Computed properties of AlGe2TaO8 (I-4m2)

AlGe2TaO8 was derived from ScSi2TaO8 (I-4m2; itself made from ZrSiO4 by substitution) by replacing Sc by Al, then replacing Si by Ge.

LDA: plane-wave DFT (VASP), gave the structure
SevenNet-0: machine-learned potential, relaxed for itself

Computing times, on virtual CPUs of a shared server
Method | k-points | One run
LDA (VASP) | 6×6×6 | 1.9 min on 1 CPU
SevenNet-0 | n/a | under 1 s on 1 CPU
One run is the wall time to compute the 12-atom cell from scratch, at fixed geometry with those k-points, plus any analysis of its bands, orbitals and charges, which differs between methods.

A machine-learned potential finds that this structure, once disturbed, distorts and gains at least 5 meV per atom.

The crystal is tetragonal (I-4m2). Its primitive cell in fractional coordinates:
a, b, c = 5.433, 5.433, 5.433 Å; α, β, γ = 109.21°, 109.21°, 109.99°
O 0.2981 0.1024 0.8044
O 0.3627 0.0564 0.3063
O 0.75 0.0564 0.6937
O 0.2981 0.4937 0.1956
O 0.8976 0.7019 0.1956
O 0.9436 0.6373 0.6937
O 0.9436 0.25 0.3063
O 0.5063 0.7019 0.8044
Ge 0.5 0.5 0
Ge 0.75 0.25 0.5
Al 0.25 0.75 0.5
Ta 0 0 0

Ta has 8 O at 1.96 to 2.23 Å; Al has 8 O at 1.94 to 2.27 Å; Ge has 4 O at 1.72 to 1.76 Å.

Property | Method and value
Band gap (eV) | LDA gives 3.83
Formation energy (eV/atom) | LDA gives −2.547, SevenNet-0 gives −2.134
Volume per atom (Å³) | LDA gives 10.29, SevenNet-0 gives 10.78
Mean electronic permittivity | LDA gives 4.51

In LDA the gap is direct; the valence edge is mainly O p; the conduction edge is mainly O s, Ge s and O p.

At 0 K, LDA finds it unstable, with imaginary vibration at the zone centre (down to 81i cm⁻¹).